Relaxed structures: Hf2Si3C5

One point defect at a time was put into Hf2Si3C5: Si-on-C antisite (site 4 of 5); Si vacancy (site 3 of 3); Hf vacancy (site 1 of 2). The perfect cell has 30 atoms. Its lattice was held, and the atoms relaxed.

A neutral Si-on-C antisite (site 4 of 5) in Hf2Si3C5 (P3m1), 30-atom cell, relaxed in r2SCAN (VASP):
{"group": "P31m", "cell": {"a": 5.66, "c": 13.54}, "sites": [["C", "1a", 0, 0, 0.9344], ["C", "2b", "1/3", "2/3", 0.5412], ["C", "2b", "1/3", "2/3", 0.9562], ["C", "3c", 0, 0.3295, 0.1735], ["C", "3c", 0, 0.3556, 0.7282], ["C", "3c", 0, 0.6609, 0.3535], ["Hf", "1a", 0, 0, 0.774], ["Hf", "2b", "1/3", "2/3", 0.7975], ["Hf", "3c", 0, 0.3244, 0.0111], ["Si", "1a", 0, 0, 0.385], ["Si", "1a", 0, 0, 0.5479], ["Si", "2b", "1/3", "2/3", 0.3998], ["Si", "3c", 0, 0.3824, 0.5931], ["Si", "3c", 0, 0.6634, 0.2137]]}

A neutral Si-on-C antisite (site 4 of 5) in Hf2Si3C5 (P3m1), 30-atom cell, relaxed in PBEsol (VASP):
{"group": "P31m", "cell": {"a": 5.641, "c": 13.533}, "sites": [["C", "1a", 0, 0, 0.0686], ["C", "2b", "1/3", "2/3", 0.042], ["C", "2b", "1/3", "2/3", 0.4598], ["C", "3c", 0, 0.3291, 0.8264], ["C", "3c", 0, 0.3597, 0.2717], ["C", "3c", 0, 0.6609, 0.6465], ["Hf", "1a", 0, 0, 0.2286], ["Hf", "2b", "1/3", "2/3", 0.2005], ["Hf", "3c", 0, 0.3221, 0.9885], ["Si", "1a", 0, 0, 0.4511], ["Si", "1a", 0, 0, 0.6153], ["Si", "2b", "1/3", "2/3", 0.6008], ["Si", "3c", 0, 0.3859, 0.4068], ["Si", "3c", 0, 0.6636, 0.7868]]}

A neutral Si vacancy (site 3 of 3) in Hf2Si3C5 (P3m1), 30-atom cell, spin-polarized, relaxed in r2SCAN (VASP):
{"group": "P31m", "cell": {"a": 5.66, "c": 13.54}, "sites": [["C", "1a", 0, 0, 0.1759], ["C", "1a", 0, 0, 0.7249], ["C", "2b", "1/3", "2/3", 0.1768], ["C", "2b", "1/3", "2/3", 0.7237], ["C", "3c", 0, 0.3303, 0.3595], ["C", "3c", 0, 0.6023, 0.5373], ["C", "3c", 0, 0.6656, 0.9472], ["Hf", "1a", 0, 0, 0.0102], ["Hf", "2b", "1/3", "2/3", 0.0116], ["Hf", "3c", 0, 0.6673, 0.7857], ["Si", "2b", "1/3", "2/3", 0.5889], ["Si", "3c", 0, 0.3332, 0.2177], ["Si", "3c", 0, 0.6669, 0.4028]]}

A neutral Si vacancy (site 3 of 3) in Hf2Si3C5 (P3m1), 30-atom cell, spin-polarized, relaxed in PBEsol (VASP):
{"group": "P31m", "cell": {"a": 5.641, "c": 13.533}, "sites": [["C", "1a", 0, 0, 0.2771], ["C", "1a", 0, 0, 0.8234], ["C", "2b", "1/3", "2/3", 0.2755], ["C", "2b", "1/3", "2/3", 0.8228], ["C", "3c", 0, 0.33, 0.6407], ["C", "3c", 0, 0.5955, 0.4639], ["C", "3c", 0, 0.6652, 0.0524], ["Hf", "1a", 0, 0, 0.9896], ["Hf", "2b", "1/3", "2/3", 0.988], ["Hf", "3c", 0, 0.671, 0.2134], ["Si", "2b", "1/3", "2/3", 0.4096], ["Si", "3c", 0, 0.3339, 0.7832], ["Si", "3c", 0, 0.6666, 0.5978]]}

A neutral Hf vacancy (site 1 of 2) in Hf2Si3C5 (P3m1), 30-atom cell, relaxed in r2SCAN (VASP):
{"group": "P31m", "cell": {"a": 5.66, "c": 13.54}, "sites": [["C", "1a", 0, 0, 0.5391], ["C", "1a", 0, 0, 0.9591], ["C", "2b", "1/3", "2/3", 0.5441], ["C", "2b", "1/3", "2/3", 0.9421], ["C", "3c", 0, 0.307, 0.7227], ["C", "3c", 0, 0.3351, 0.1768], ["C", "3c", 0, 0.6662, 0.3593], ["Hf", "2b", "1/3", "2/3", 0.7861], ["Hf", "3c", 0, 0.3349, 0.0101], ["Si", "1a", 0, 0, 0.3999], ["Si", "2b", "1/3", "2/3", 0.4018], ["Si", "3c", 0, 0.3259, 0.5866], ["Si", "3c", 0, 0.6666, 0.2167]]}

A neutral Hf vacancy (site 1 of 2) in Hf2Si3C5 (P3m1), 30-atom cell, relaxed in PBEsol (VASP):
{"group": "P31m", "cell": {"a": 5.641, "c": 13.533}, "sites": [["C", "1a", 0, 0, 0.041], ["C", "1a", 0, 0, 0.4614], ["C", "2b", "1/3", "2/3", 0.0597], ["C", "2b", "1/3", "2/3", 0.4544], ["C", "3c", 0, 0.2962, 0.2755], ["C", "3c", 0, 0.335, 0.8236], ["C", "3c", 0, 0.6659, 0.6405], ["Hf", "2b", "1/3", "2/3", 0.2155], ["Hf", "3c", 0, 0.3363, 0.9903], ["Si", "1a", 0, 0, 0.6005], ["Si", "2b", "1/3", "2/3", 0.5979], ["Si", "3c", 0, 0.3247, 0.4126], ["Si", "3c", 0, 0.6666, 0.784]]}
